Relaxed structures: Sn3Si4

The amount of Al in Sn3Si4 was varied, by putting it in place of one Si atom (site 1 of 8) in cells of 42 and 14 atoms. In each cell the atoms and the lattice relaxed.

Sn3Si4 (R3m), relaxed in PBEsol:
{"group": "R3m", "cell": {"a": 4.136, "c": 72.79}, "sites": [["Si", "3a", 0, 0, 0.0707], ["Si", "3a", 0, 0, 0.217], ["Si", "3a", 0, 0, 0.3235], ["Si", "3a", 0, 0, 0.3557], ["Si", "3a", 0, 0, 0.4615], ["Si", "3a", 0, 0, 0.648], ["Si", "3a", 0, 0, 0.7463], ["Si", "3a", 0, 0, 0.8921], ["Sn", "3a", 0, 0, 0.035], ["Sn", "3a", 0, 0, 0.1814], ["Sn", "3a", 0, 0, 0.4967], ["Sn", "3a", 0, 0, 0.6124], ["Sn", "3a", 0, 0, 0.7821], ["Sn", "3a", 0, 0, 0.9277]]}

Sn3Si4 (R3m), relaxed in r2SCAN:
{"group": "R3m", "cell": {"a": 4.164, "c": 72.808}, "sites": [["Si", "3a", 0, 0, 0.0707], ["Si", "3a", 0, 0, 0.2167], ["Si", "3a", 0, 0, 0.3234], ["Si", "3a", 0, 0, 0.3557], ["Si", "3a", 0, 0, 0.4617], ["Si", "3a", 0, 0, 0.6476], ["Si", "3a", 0, 0, 0.7465], ["Si", "3a", 0, 0, 0.8923], ["Sn", "3a", 0, 0, 0.0349], ["Sn", "3a", 0, 0, 0.1811], ["Sn", "3a", 0, 0, 0.497], ["Sn", "3a", 0, 0, 0.612], ["Sn", "3a", 0, 0, 0.7824], ["Sn", "3a", 0, 0, 0.9279]]}

Al substituting for Si (site 1 of 8) in Sn3Si4 (R3m), 4.17% Al, relaxed in PBEsol:
42
Lattice="6.2066 -3.5825 0.0006 0 -7.165 0.0002 -0.0022 2.3888 -24.393" pbc="T T T"
Si 4.134 -7.164 -23.705
Si 6.202 -3.582 -23.705
Si 2.065 -3.582 -23.595
Si 2.065 -5.974 -23.001
Si 6.2 -5.969 -23.001
Si 4.137 -2.386 -22.999
Sn 2.069 -6.005 -20.409
Sn 6.176 -5.951 -20.408
Sn 4.168 -2.37 -20.406
Sn 0.026 -4.761 -19.083
Sn 4.112 -4.762 -19.08
Sn 2.069 -1.221 -19.081
Si 0.006 -4.773 -16.495
Si 4.13 -4.773 -16.493
Si 2.068 -1.2 -16.494
Si 4.139 -7.166 -15.865
Si 6.204 -3.584 -15.865
Si 2.068 -3.58 -15.843
Sn 4.144 -7.169 -13.275
Sn 2.068 -3.575 -13.257
Sn 6.199 -3.586 -13.275
Sn 2.068 -5.976 -11.972
Sn 6.202 -5.968 -11.946
Sn 4.142 -2.386 -11.947
Si 2.068 -5.972 -9.408
Si 6.205 -5.97 -9.377
Si 4.139 -2.387 -9.377
Sn 0.009 -4.781 -8.458
Sn 4.127 -4.781 -8.458
Sn 2.068 -1.185 -8.458
Si 0.008 -4.781 -5.852
Si 4.128 -4.781 -5.851
Si 2.068 -1.185 -5.851
Si 4.154 -7.175 -5.18
Si 2.068 -3.562 -5.179
Si 6.188 -3.593 -5.18
Sn 4.155 -7.175 -2.581
Sn 2.068 -3.562 -2.58
Sn 6.188 -3.592 -2.58
Si 6.205 -5.97 -1.671
Si 4.137 -2.388 -1.672
Al 2.068 -5.971 -1.618

Al substituting for Si (site 1 of 8) in Sn3Si4 (R3m), 4.17% Al, relaxed in r2SCAN:
42
Lattice="6.2434 -3.605 0.0004 0 -7.21 0.0004 -0.0007 2.4046 -24.4079" pbc="T T T"
Si 4.161 -7.208 -23.715
Si -0.001 0.002 -23.716
Si 2.08 -3.603 -23.62
Si 2.08 -6.006 -22.997
Si -0.001 -2.401 -22.996
Si 4.161 -2.401 -22.996
Sn 2.083 -6.031 -20.4
Sn 6.22 -5.997 -20.398
Sn 4.183 -2.393 -20.399
Sn 0.016 -4.798 -19.11
Sn 4.146 -4.797 -19.105
Sn 2.08 -1.219 -19.112
Si 0.005 -4.803 -16.518
Si 4.157 -4.803 -16.514
Si 2.081 -1.206 -16.519
Si 4.163 -7.21 -15.851
Si 6.242 -3.605 -15.851
Si 2.08 -3.602 -15.837
Sn 4.166 -7.212 -13.257
Sn 6.239 -3.607 -13.257
Sn 2.08 -3.599 -13.246
Sn 2.081 -6.01 -11.991
Sn 6.24 -6.006 -11.972
Sn 4.164 -2.401 -11.972
Si 2.081 -6.009 -9.421
Si 6.242 -6.008 -9.396
Si 4.163 -2.403 -9.397
Sn 0.008 -4.81 -8.484
Sn 4.154 -4.81 -8.483
Sn 2.081 -1.193 -8.484
Si 0.007 -4.81 -5.869
Si 4.155 -4.81 -5.868
Si 2.081 -1.194 -5.869
Si 4.18 -7.22 -5.18
Si 2.081 -3.584 -5.18
Si 6.225 -3.615 -5.18
Sn 4.181 -7.221 -2.571
Sn 2.081 -3.583 -2.571
Sn 6.224 -3.616 -2.571
Si 0 -2.403 -1.674
Si 4.162 -2.403 -1.674
Al 2.081 -6.008 -1.633

Al substituting for Si (site 1 of 8) in Sn3Si4 (R3m), 12.5% Al, relaxed in PBEsol:
14
Lattice="-2.0559 3.5609 0 4.1117 0 0.0001 2.0555 -1.1871 -24.8208" pbc="T T T"
Si 4.11 -0.001 -23.959
Si 2.054 1.186 -23.272
Sn 2.058 1.188 -20.677
Sn 0.002 2.375 -19.335
Si 0.001 2.375 -16.748
Si 4.113 0.001 -16.107
Sn 4.111 0 -13.518
Sn 2.055 1.187 -12.186
Si 2.055 1.187 -9.621
Sn -0.001 2.374 -8.677
Si -0.001 2.373 -6.07
Si 4.111 -0.001 -5.383
Sn 4.111 0 -2.798
Al 2.055 1.187 -1.598

Al substituting for Si (site 1 of 8) in Sn3Si4 (R3m), 12.5% Al, relaxed in r2SCAN:
14
Lattice="-2.0697 3.5849 0 4.1394 -0.0001 0.0002 2.0684 -1.1957 -24.8104" pbc="T T T"
Si 4.138 -0.001 -23.957
Si 2.068 1.194 -23.26
Sn 2.069 1.194 -20.659
Sn -0.001 2.389 -19.346
Si 0 2.39 -16.754
Si 4.139 0 -16.083
Sn 4.139 0 -13.489
Sn 2.069 1.195 -12.19
Si 2.069 1.195 -9.619
Sn -0.001 2.39 -8.684
Si -0.001 2.39 -6.068
Si 4.139 0 -5.372
Sn 4.139 0 -2.779
Al 2.069 1.195 -1.613
